Relaxed structures: GdNbO4

In GdNbO4, one Nb atom in 4 was replaced by Ru, Re or Ir. All runs used one cell of 24 atoms, in which the atoms and the lattice relaxed.

Ru substituting for Nb in GdNbO4 (C2/c), 1 in 4, spin-polarized, relaxed in PBEsol (doubtful: a missing or small moment may come from starting with too little spin, or none):
24
Lattice="0.1943 -5.5134 3.8435 0.1943 5.5134 3.8435 -6.9875 0 -0.0489" pbc="T T T"
O -2.499 -0.341 0.791
Ru -4.319 1.037 0.93
O -6.138 -0.341 1.07
O -4.592 -2.28 2.459
O -1.087 3.203 2.508
O -4.172 0.375 2.67
Nb -5.979 -1.116 2.835
Gd -5.948 4.057 2.813
Gd -2.494 -1.457 2.891
O -0.814 0.331 3.048
O -0.369 -2.31 3.245
O -3.851 3.233 3.245
O -2.784 -3.227 4.442
O -6.242 2.314 4.403
O -5.757 -0.334 4.593
Gd -0.631 -4.09 4.798
Nb -0.631 1.123 4.798
Gd -4.124 1.479 4.774
O -2.492 -0.334 4.954
O -5.464 -3.227 5.106
O -2.007 2.314 5.145
O -0.447 0.331 6.548
Nb -2.269 -1.116 6.712
O -4.077 0.375 6.878

Ru substituting for Nb in GdNbO4 (C2/c), 1 in 4, spin-polarized, relaxed in r2SCAN (doubtful: a missing or small moment may come from starting with too little spin, or none):
24
Lattice="0.1916 -5.558 3.8481 0.1916 5.558 3.8481 -7.0657 0 -0.04" pbc="T T T"
O -2.499 -0.357 0.774
Ru -4.368 1.067 0.937
O -6.238 -0.357 1.1
O -4.645 -2.289 2.471
O -1.1 3.236 2.517
O -4.196 0.387 2.66
Nb -6.05 -1.15 2.846
Gd -6.019 4.097 2.824
Gd -2.525 -1.461 2.898
O -0.849 0.345 3.075
O -0.379 -2.322 3.245
O -3.9 3.269 3.251
O -6.315 2.326 4.42
O -2.817 -3.259 4.454
O -5.804 -0.347 4.584
Gd -0.644 -4.131 4.805
Nb -0.644 1.159 4.805
Gd -4.177 1.485 4.785
O -2.549 -0.347 4.986
O -5.536 -3.259 5.116
O -2.038 2.326 5.15
O -0.438 0.345 6.535
Nb -2.303 -1.15 6.724
O -4.158 0.387 6.911

Re substituting for Nb in GdNbO4 (C2/c), 1 in 4, spin-polarized, relaxed in PBEsol:
24
Lattice="0.1903 -5.5055 3.859 0.1903 5.5055 3.859 -6.9832 0 -0.0419" pbc="T T T"
O -2.532 -0.319 0.789
Re -4.317 1.028 0.939
O -6.102 -0.319 1.088
O -4.597 -2.285 2.482
O -1.088 3.199 2.521
O -4.158 0.356 2.713
Gd -5.949 4.051 2.838
Gd -2.494 -1.455 2.898
Nb -5.977 -1.113 2.867
O -0.809 0.335 3.049
O -0.373 -2.306 3.257
O -3.846 3.22 3.254
O -6.246 2.311 4.434
O -2.792 -3.209 4.459
O -5.784 -0.339 4.629
Gd -0.635 -4.066 4.819
Nb -0.635 1.113 4.819
Gd -4.127 1.459 4.798
O -2.469 -0.339 4.967
O -5.461 -3.209 5.136
O -2.008 2.311 5.161
O -0.461 0.335 6.588
Nb -2.276 -1.113 6.728
O -4.095 0.356 6.882

Re substituting for Nb in GdNbO4 (C2/c), 1 in 4, spin-polarized, relaxed in r2SCAN:
24
Lattice="0.1897 -5.5473 3.8627 0.1897 5.5473 3.8627 -7.0603 0 -0.037" pbc="T T T"
O -2.539 -0.33 0.772
Re -4.365 1.062 0.943
O -6.192 -0.33 1.113
O -4.648 -2.298 2.493
O -1.1 3.233 2.533
O -4.183 0.363 2.7
Gd -6.018 4.091 2.845
Gd -2.523 -1.457 2.902
Nb -6.041 -1.145 2.872
O -0.841 0.35 3.074
O -0.38 -2.314 3.252
O -3.893 3.25 3.255
O -6.314 2.32 4.447
O -2.82 -3.239 4.473
O -5.829 -0.355 4.616
Gd -0.645 -4.103 4.824
Nb -0.645 1.147 4.824
Gd -4.176 1.459 4.805
O -2.522 -0.355 4.994
O -5.531 -3.239 5.138
O -2.037 2.32 5.163
O -0.45 0.35 6.573
Nb -2.31 -1.145 6.739
O -4.168 0.363 6.91

Ir substituting for Nb in GdNbO4 (C2/c), 1 in 4, spin-polarized, relaxed in PBEsol:
24
Lattice="0.2072 -5.4854 3.8962 0.2072 5.4854 3.8962 -6.9612 0 -0.0741" pbc="T T T"
O -2.571 -0.351 0.792
Ir -4.299 0.927 0.928
O -6.027 -0.351 1.063
O -4.564 -2.24 2.496
O -1.08 3.183 2.531
O -4.121 0.447 2.783
Gd -5.906 4.023 2.808
Gd -2.484 -1.463 2.944
Nb -5.951 -1.092 2.884
O -0.772 0.329 3.074
O -0.349 -2.303 3.295
O -3.827 3.245 3.256
O -6.216 2.312 4.442
O -2.738 -3.254 4.475
O -5.754 -0.339 4.652
Gd -4.092 1.495 4.824
Gd -0.611 -4.073 4.861
Nb -0.611 1.1 4.861
O -2.43 -0.339 4.996
O -5.446 -3.254 5.173
O -1.967 2.312 5.206
O -0.451 0.329 6.648
Nb -2.232 -1.092 6.763
O -4.063 0.447 6.865

Ir substituting for Nb in GdNbO4 (C2/c), 1 in 4, spin-polarized, relaxed in r2SCAN:
24
Lattice="0.2088 -5.5268 3.9043 0.2088 5.5268 3.9043 -7.0228 0 -0.0739" pbc="T T T"
O -2.583 -0.355 0.78
Ir -4.337 0.943 0.93
O -6.091 -0.355 1.08
O -4.607 -2.247 2.503
O -1.087 3.214 2.542
O -4.132 0.459 2.778
Gd -5.956 4.06 2.814
Nb -6.007 -1.118 2.889
Gd -2.51 -1.467 2.95
O -0.791 0.339 3.096
O -0.356 -2.313 3.296
O -3.858 3.28 3.261
O -2.765 -3.287 4.487
O -6.271 2.321 4.458
O -5.792 -0.353 4.644
Gd -4.128 1.5 4.834
Gd -0.617 -4.107 4.871
Nb -0.617 1.125 4.871
O -2.464 -0.353 5.024
O -5.491 -3.287 5.182
O -1.985 2.321 5.211
O -0.443 0.339 6.646
Nb -2.25 -1.118 6.779
O -4.124 0.459 6.89
